Tetragonal MoCu2 from first principles

MoCu2 was modelled from TiCu2 (Cmcm) by replacing Ti by Ta, then replacing Ta by Mo.

Method
r2SCAN: meta-GGA DFT (our DFT code), gave the structure
HSE06: hybrid DFT (our DFT code), relaxed for itself
PBEsol: plane-wave DFT (our DFT code), relaxed for itself

Computing times, on virtual CPUs of a shared AMD EPYC server
Method | k-points | One run
r2SCAN (our DFT code) | 14×14×14 | 33 s on 1 CPU
r2SCAN (GPAW) | 14×14×14 | not given
PBEsol (our DFT code) | 14×14×14 | 22 s on 1 CPU
TPSS (VASP) | 14×14×14 | not given
HSEsol (our DFT code) | 11×11×11 | 33 s on 4 CPUs
HSE06 (our DFT code) | 11×11×11 | 23 s on 6 CPUs
RPA@r2SCAN (VASP) | n/a | not given
One run is the wall time to compute the 3-atom cell from scratch, at fixed geometry with those k-points, plus any analysis of its bands, orbitals and charges, which differs between methods. The RPA's time for a cell covers about twenty starts of its program, on the primitive cell and several k-meshes, which count as one run.

HSE06 tends to make a metal's bands too wide and its moments too large, so a GGA is often nearer to measurement. The density of states is a broadened average over interpolated bands, and can be 20% or more from the value at the Fermi level itself.

Structure
The crystal is tetragonal (I4/mmm). Its primitive cell in JSON:
{"lattice_angstrom": [[0.0, -1.8538, 1.8538], [0.0, 1.8538, 1.8538], [-5.6133, -1.8538, 0.0]], "species": ["Mo", "Cu", "Cu"], "fractional": [[0.0, 0.5, 0.0], [0.6746, 0.8254, 0.6508], [0.3254, 0.1746, 0.3492]]}

Properties
Property | r2SCAN | HSE06 | PBEsol
Formation energy (eV/atom) | 0.189 | 0.262 | 0.170
Volume per atom (Å³) | 12.86 | 13.01 | 12.68
Bulk modulus (GPa) | n/a | 182 | 205
Density of states at E_F (states/eV per atom) | 0.59 | 0.52 | 0.62
Shear modulus (GPa) | n/a | 65 | 73
Debye temperature from elasticity (K) | n/a | 371 | 391

It has no band gap in r2SCAN, and the states at the Fermi level are mainly Mo d and Cu d. It has none in HSEsol or HSE06 either. The force field EAM has no result, as it relaxes the crystal to another structure.

Stability
At 0 K, r2SCAN finds no imaginary vibration at the zone centre. In r2SCAN it is unstable against its elements. The RPA's numerical error is about 5 meV per atom in a crystal with a clear gap and 15 in one without, or at times three times that, so it doesn't resolve smaller differences. In RPA@r2SCAN (VASP), at the r2SCAN geometry, this crystal's formation energy from the elements is 0.207 eV/atom.